Relaxed structures: CdSnP2

In CdSnP2, one P atom in 16 was replaced by F or Bi. All runs used one cell of 32 atoms, in which the atoms and the lattice relaxed.

F substituting for P in CdSnP2 (I-42d), 1 in 16, relaxed in HSE06:
32
Lattice="5.8488 -6.0387 0.041 5.8488 6.0387 0.041 0.0807 6.0387 11.3477" pbc="T T T"
Sn 2.871 2.958 0.045
Cd 5.706 0.026 0.123
Sn 8.8 2.991 0.115
P 7.394 -1.427 1.422
P 10.308 1.507 1.513
P 7.289 4.43 1.504
P 4.055 1.377 1.617
Cd 5.85 -2.836 2.837
Cd 5.754 2.86 2.833
Sn 8.838 0.002 2.895
Sn 2.577 -0.093 3.155
P 4.48 4.597 4.241
P 4.354 -1.441 4.331
P 7.341 1.437 4.307
F 1.492 2.353 4.266
Sn 6.257 5.946 5.417
Sn 5.844 0.002 5.719
Cd 2.984 3.203 5.735
Cd 8.929 2.86 5.78
P 4.778 7.416 6.955
P 4.375 1.507 7.1
P 7.393 4.43 7.109
P 1.44 4.612 7.15
Cd 3.128 6.064 8.449
Sn 5.883 2.991 8.499
Sn 5.963 8.997 8.527
Cd 8.796 5.963 8.632
P 7.4 1.534 9.898
P 4.457 4.448 9.96
P 10.306 4.371 10.001
P 7.363 7.572 10.063
Cd 5.967 12.001 11.329

F substituting for P in CdSnP2 (I-42d), 1 in 16, relaxed in PBEsol:
32
Lattice="5.809 -5.9834 0.0338 5.809 5.9834 0.0338 0.0664 5.9834 11.3229" pbc="T T T"
Sn 2.861 2.932 0.037
Cd 5.674 0.022 0.114
Sn 8.748 2.964 0.111
P 7.324 -1.416 1.415
P 10.274 1.482 1.498
P 7.221 4.396 1.492
P 4.067 1.359 1.6
Cd 5.806 -2.815 2.816
Cd 5.713 2.844 2.813
Sn 8.778 0.004 2.889
Sn 2.551 -0.057 3.145
P 4.449 4.528 4.241
P 4.315 -1.456 4.302
P 7.286 1.464 4.288
F 1.477 2.272 4.255
Sn 6.212 5.926 5.398
Sn 5.794 0.004 5.687
Cd 2.958 3.169 5.727
Cd 8.859 2.844 5.764
P 4.697 7.342 6.943
P 4.299 1.482 7.079
P 7.351 4.396 7.085
P 1.439 4.568 7.128
Cd 3.089 6.005 8.429
Sn 5.825 2.964 8.465
Sn 5.903 8.916 8.505
Cd 8.716 5.909 8.605
P 7.339 1.494 9.862
P 4.415 4.435 9.933
P 10.224 4.371 9.967
P 7.3 7.477 10.038
Cd 0.114 5.909 11.261

F substituting for P in CdSnP2 (I-42d), 1 in 16, relaxed in r2SCAN:
32
Lattice="5.8503 -6.0368 0.0364 5.8503 6.0368 0.0364 0.0717 6.0368 11.3592" pbc="T T T"
Sn 2.873 2.959 0.041
Cd 5.71 0.025 0.118
Sn 8.809 2.989 0.113
P 7.388 -1.43 1.42
P 10.323 1.496 1.51
P 7.291 4.43 1.499
P 4.07 1.379 1.61
Cd 5.849 -2.844 2.832
Cd 5.756 2.865 2.829
Sn 8.839 -0.003 2.897
Sn 2.577 -0.076 3.154
P 4.35 -1.451 4.322
P 7.34 1.445 4.305
F 1.489 2.364 4.269
P 4.479 4.586 4.252
Sn 6.252 5.961 5.42
Sn 5.84 -0.003 5.713
Cd 2.98 3.193 5.742
Cd 8.924 2.865 5.781
P 4.759 7.416 6.964
P 4.357 1.496 7.101
P 7.389 4.43 7.111
P 1.441 4.607 7.154
Sn 5.871 2.989 8.497
Cd 3.119 6.062 8.456
Sn 5.956 8.996 8.533
Cd 8.785 5.958 8.636
P 7.393 1.527 9.899
P 10.301 4.381 10.003
P 4.45 4.453 9.967
P 7.358 7.563 10.071
Cd 0.116 5.958 11.297

Bi substituting for P in CdSnP2 (I-42d), 1 in 16, relaxed in HSE06:
32
Lattice="5.9982 -5.9698 -0.0083 5.9982 5.9698 -0.0083 -0.0163 5.9698 11.6699" pbc="T T T"
Sn 3.035 2.972 0.012
Cd 6.003 5.918 0.022
P 7.589 -1.45 1.388
P 4.518 1.471 1.4
P 10.387 1.45 1.388
P 7.585 4.42 1.42
Cd 5.798 -2.805 2.65
Sn 3.065 -0.041 2.817
Sn 8.985 -0.003 2.924
Cd 6.003 2.98 2.908
P 4.482 -1.44 4.365
P 7.492 1.433 4.366
Bi 1.493 1.683 4.374
P 4.503 4.53 4.375
Sn 5.998 -0.003 5.807
Cd 8.98 2.98 5.824
Sn 5.92 5.929 5.923
Cd 3.187 3.164 6.089
P 4.597 1.45 7.344
P 7.399 4.42 7.311
P 4.467 7.441 7.34
P 1.396 4.519 7.352
Cd 8.981 5.918 8.71
Sn 5.95 8.942 8.728
Sn 6.023 2.929 8.805
Cd 2.958 5.972 8.837
P 7.48 7.497 10.107
P 4.484 4.371 10.205
P 10.483 4.408 10.197
P 7.487 1.528 10.295
Cd 6.011 5.972 11.573
Sn 8.944 8.899 11.596

Bi substituting for P in CdSnP2 (I-42d), 1 in 16, relaxed in PBEsol:
32
Lattice="5.9551 -5.922 -0.0058 5.9551 5.922 -0.0058 -0.0114 5.922 11.639" pbc="T T T"
Sn 3.018 2.942 0.018
Cd 5.961 5.861 0.024
P 7.511 -1.435 1.385
P 10.338 1.43 1.381
P 4.518 1.451 1.402
P 7.501 4.382 1.425
Cd 5.732 -2.766 2.623
Sn 3.031 -0.031 2.819
Sn 8.923 -0.003 2.926
Cd 5.959 2.952 2.9
P 4.44 -1.455 4.355
P 7.44 1.455 4.357
Bi 1.485 1.738 4.363
P 4.484 4.467 4.365
Sn 5.956 -0.003 5.789
Cd 8.92 2.952 5.815
Sn 5.893 5.891 5.902
Cd 3.192 3.156 6.098
P 4.541 1.43 7.334
P 7.378 4.382 7.29
P 1.413 4.487 7.336
P 4.406 7.373 7.319
Cd 8.918 5.861 8.691
Sn 5.906 8.864 8.703
Sn 5.989 2.901 8.787
Cd 2.94 5.92 8.818
P 7.428 7.404 10.075
P 4.456 4.362 10.18
P 10.412 4.399 10.174
P 7.439 1.482 10.278
Cd 5.973 5.92 11.542
Sn 8.879 8.823 11.567

Bi substituting for P in CdSnP2 (I-42d), 1 in 16, relaxed in r2SCAN:
32
Lattice="5.9995 -5.9698 -0.0075 5.9995 5.9698 -0.0075 -0.0147 5.9698 11.6812" pbc="T T T"
Sn 3.038 2.97 0.014
Cd 6.005 5.913 0.023
P 7.585 -1.448 1.388
P 10.396 1.447 1.387
P 4.529 1.467 1.402
P 7.579 4.418 1.424
Cd 5.79 -2.798 2.641
Sn 3.061 -0.037 2.823
Sn 8.988 -0.003 2.93
Cd 6.004 2.979 2.91
P 4.48 -1.447 4.369
P 7.494 1.443 4.371
Bi 1.494 1.71 4.379
P 4.508 4.523 4.38
Sn 6 -0.003 5.812
Cd 8.984 2.979 5.832
Sn 5.927 5.933 5.926
Cd 3.198 3.172 6.109
P 7.409 4.418 7.318
P 4.459 7.437 7.347
P 4.592 1.447 7.355
P 1.404 4.522 7.362
Cd 8.983 5.913 8.719
Sn 5.95 8.94 8.735
Sn 6.028 2.926 8.817
Cd 2.96 5.971 8.85
P 7.482 7.488 10.113
P 4.487 4.377 10.215
P 10.486 4.415 10.208
P 7.491 1.518 10.311
Cd 6.014 5.971 11.581
Sn 8.945 8.896 11.607
